Crystal record: FeNi6Al (P4/mmm)

The starting structure is that of Ni3Fe (Pm-3m), with 1/2 of the Fe replaced by Al in one ordered arrangement.

Structure relaxed by PBE in the program VASP. Also run on that structure: r2SCAN+rVV10 (VASP). Relaxed separately: the machine-learned potential SevenNet-0.

Computing times, on virtual CPUs of a shared server
Method | k-points | One run
PBE (VASP) | 8×8×11 | 4 min on 2 CPUs
r2SCAN+rVV10 (VASP) | 8×8×11 | 10 min on 6 CPUs
SevenNet-0 | n/a | under 1 s on 1 CPU
One run is the wall time to compute the 8-atom cell from scratch, at fixed geometry with those k-points, plus any analysis of its bands, orbitals and charges, which differs between methods.

The density of states is a broadened average over interpolated bands, and can be 20% or more from the value at the Fermi level itself. Bulk FeNi6Al was computed with parallel spins. At its relaxed geometry under PBE, the lower of two antiparallel starts ends about 20 meV per magnetic atom higher, and no other order was tried.

Property | PBE | SevenNet-0 | r2SCAN+rVV10
Formation energy (eV/atom) | −0.258 | −0.231 | n/a
Spin moment per atom (μB) | 0.68 | n/a | 0.79
Volume per atom (Å³) | 11.22 | 11.10 | n/a
Bulk modulus (GPa) | n/a | 186 | n/a
Density of states at E_F (states/eV per atom) | 0.79 | n/a | 0.53

It has no band gap in PBE, and the states at the Fermi level are mainly Ni d. PBE in the program GPAW has no result, as it didn't converge within the allowed steps.

At 0 K, SevenNet-0 finds no imaginary vibration in a supercell of 64 atoms.

The crystal is tetragonal (P4/mmm). Its primitive cell in extended XYZ format, in Å:
8
Lattice="5.0214 0 0 0 5.0214 0 0 0 3.5599" pbc="T T T"
Al 0 0 0
Fe 2.511 2.511 0
Ni 2.511 0 0
Ni 3.753 3.753 1.78
Ni 3.753 1.269 1.78
Ni 0 2.511 0
Ni 1.269 1.269 1.78
Ni 1.269 3.753 1.78